Relaxed structures: ScAgCd2

Biaxial strain was applied to ScAgCd2 in the (111) plane. Positive strain is tensile. The atoms and the rest of the lattice relaxed, so that the only stress is the imposed one.

ScAgCd2 (Fm-3m), relaxed in TM (VASP):
{"group": "Fm-3m", "cell": {"a": 6.755}, "sites": [["Ag", "4b", 0, 0, 0.5], ["Cd", "8c", 0.25, 0.25, 0.25], ["Sc", "4a", 0, 0, 0]]}

ScAgCd2 (Fm-3m), relaxed in HSEsol (our DFT code):
{"group": "Fm-3m", "cell": {"a": 6.746}, "sites": [["Ag", "4b", 0, 0, 0.5], ["Cd", "8c", 0.25, 0.25, 0.25], ["Sc", "4a", 0, 0, 0]]}

ScAgCd2 (Fm-3m), -0.8% biaxial strain in the (111) plane, relaxed in r2SCAN (our DFT code):
{"group": "R-3m", "cell": {"a": 4.77, "c": 11.835}, "sites": [["Ag", "3b", 0, 0, 0.5], ["Cd", "6c", 0, 0, 0.2493], ["Sc", "3a", 0, 0, 0]]}

ScAgCd2 (Fm-3m), -0.8% biaxial strain in the (111) plane, relaxed in PBEsol (our DFT code):
{"group": "R-3m", "cell": {"a": 4.721, "c": 11.709}, "sites": [["Ag", "3b", 0, 0, 0.5], ["Cd", "6c", 0, 0, 0.2494], ["Sc", "3a", 0, 0, 0]]}

ScAgCd2 (Fm-3m), -0.8% biaxial strain in the (111) plane, relaxed in TM (VASP):
{"group": "R-3m", "cell": {"a": 4.738, "c": 11.748}, "sites": [["Ag", "3b", 0, 0, 0.5], ["Cd", "6c", 0, 0, 0.2494], ["Sc", "3a", 0, 0, 0]]}

ScAgCd2 (Fm-3m), -0.8% biaxial strain in the (111) plane, relaxed in HSE06 (our DFT code):
{"group": "R-3m", "cell": {"a": 4.801, "c": 11.901}, "sites": [["Ag", "3b", 0, 0, 0.5], ["Cd", "6c", 0, 0, 0.2494], ["Sc", "3a", 0, 0, 0]]}

ScAgCd2 (Fm-3m), -0.8% biaxial strain in the (111) plane, relaxed in HSEsol (our DFT code):
{"group": "R-3m", "cell": {"a": 4.732, "c": 11.731}, "sites": [["Ag", "3b", 0, 0, 0.5], ["Cd", "6c", 0, 0, 0.2495], ["Sc", "3a", 0, 0, 0]]}

ScAgCd2 (Fm-3m), +0.8% biaxial strain in the (111) plane, relaxed in r2SCAN (our DFT code):
{"group": "R-3m", "cell": {"a": 4.847, "c": 11.732}, "sites": [["Ag", "3b", 0, 0, 0.5], ["Cd", "6c", 0, 0, 0.2506], ["Sc", "3a", 0, 0, 0]]}

ScAgCd2 (Fm-3m), +0.8% biaxial strain in the (111) plane, relaxed in PBEsol (our DFT code):
{"group": "R-3m", "cell": {"a": 4.797, "c": 11.609}, "sites": [["Ag", "3b", 0, 0, 0.5], ["Cd", "6c", 0, 0, 0.2506], ["Sc", "3a", 0, 0, 0]]}

ScAgCd2 (Fm-3m), +0.8% biaxial strain in the (111) plane, relaxed in TM (VASP):
{"group": "R-3m", "cell": {"a": 4.814, "c": 11.657}, "sites": [["Ag", "3b", 0, 0, 0.5], ["Cd", "6c", 0, 0, 0.2506], ["Sc", "3a", 0, 0, 0]]}

ScAgCd2 (Fm-3m), +0.8% biaxial strain in the (111) plane, relaxed in HSE06 (our DFT code):
{"group": "R-3m", "cell": {"a": 4.878, "c": 11.814}, "sites": [["Ag", "3b", 0, 0, 0.5], ["Cd", "6c", 0, 0, 0.2505], ["Sc", "3a", 0, 0, 0]]}

ScAgCd2 (Fm-3m), +0.8% biaxial strain in the (111) plane, relaxed in HSEsol (our DFT code):
{"group": "R-3m", "cell": {"a": 4.808, "c": 11.643}, "sites": [["Ag", "3b", 0, 0, 0.5], ["Cd", "6c", 0, 0, 0.2505], ["Sc", "3a", 0, 0, 0]]}

ScAgCd2 (Fm-3m), +1.6% biaxial strain in the (111) plane, relaxed in r2SCAN (our DFT code):
{"group": "R-3m", "cell": {"a": 4.886, "c": 11.689}, "sites": [["Ag", "3b", 0, 0, 0.5], ["Cd", "6c", 0, 0, 0.2513], ["Sc", "3a", 0, 0, 0]]}

ScAgCd2 (Fm-3m), +1.6% biaxial strain in the (111) plane, relaxed in PBEsol (our DFT code):
{"group": "R-3m", "cell": {"a": 4.835, "c": 11.568}, "sites": [["Ag", "3b", 0, 0, 0.5], ["Cd", "6c", 0, 0, 0.2511], ["Sc", "3a", 0, 0, 0]]}

ScAgCd2 (Fm-3m), +1.6% biaxial strain in the (111) plane, relaxed in TM (VASP):
{"group": "R-3m", "cell": {"a": 4.853, "c": 11.62}, "sites": [["Ag", "3b", 0, 0, 0.5], ["Cd", "6c", 0, 0, 0.2511], ["Sc", "3a", 0, 0, 0]]}

ScAgCd2 (Fm-3m), +1.6% biaxial strain in the (111) plane, relaxed in HSE06 (our DFT code):
{"group": "R-3m", "cell": {"a": 4.917, "c": 11.779}, "sites": [["Ag", "3b", 0, 0, 0.5], ["Cd", "6c", 0, 0, 0.2511], ["Sc", "3a", 0, 0, 0]]}

ScAgCd2 (Fm-3m), +1.6% biaxial strain in the (111) plane, relaxed in HSEsol (our DFT code):
{"group": "R-3m", "cell": {"a": 4.846, "c": 11.607}, "sites": [["Ag", "3b", 0, 0, 0.5], ["Cd", "6c", 0, 0, 0.251], ["Sc", "3a", 0, 0, 0]]}

ScAgCd2 (Fm-3m), +1.6% biaxial strain in the (111) plane, other dimensions held, relaxed in r2SCAN (our DFT code):
{"group": "R-3m", "cell": {"a": 4.886, "c": 11.779}, "sites": [["Ag", "3b", 0, 0, 0.5], ["Cd", "6c", 0, 0, 0.2509], ["Sc", "3a", 0, 0, 0]]}

ScAgCd2 (Fm-3m), +1.6% biaxial strain in the (111) plane, other dimensions held, relaxed in PBEsol (our DFT code):
{"group": "R-3m", "cell": {"a": 4.835, "c": 11.656}, "sites": [["Ag", "3b", 0, 0, 0.5], ["Cd", "6c", 0, 0, 0.2508], ["Sc", "3a", 0, 0, 0]]}

ScAgCd2 (Fm-3m), +1.6% biaxial strain in the (111) plane, other dimensions held, relaxed in TM (VASP):
{"group": "R-3m", "cell": {"a": 4.853, "c": 11.699}, "sites": [["Ag", "3b", 0, 0, 0.5], ["Cd", "6c", 0, 0, 0.2508], ["Sc", "3a", 0, 0, 0]]}

ScAgCd2 (Fm-3m), +1.6% biaxial strain in the (111) plane, other dimensions held, relaxed in HSE06 (our DFT code):
{"group": "R-3m", "cell": {"a": 4.917, "c": 11.854}, "sites": [["Ag", "3b", 0, 0, 0.5], ["Cd", "6c", 0, 0, 0.2508], ["Sc", "3a", 0, 0, 0]]}

ScAgCd2 (Fm-3m), +1.6% biaxial strain in the (111) plane, other dimensions held, relaxed in HSEsol (our DFT code):
{"group": "R-3m", "cell": {"a": 4.846, "c": 11.683}, "sites": [["Ag", "3b", 0, 0, 0.5], ["Cd", "6c", 0, 0, 0.2507], ["Sc", "3a", 0, 0, 0]]}
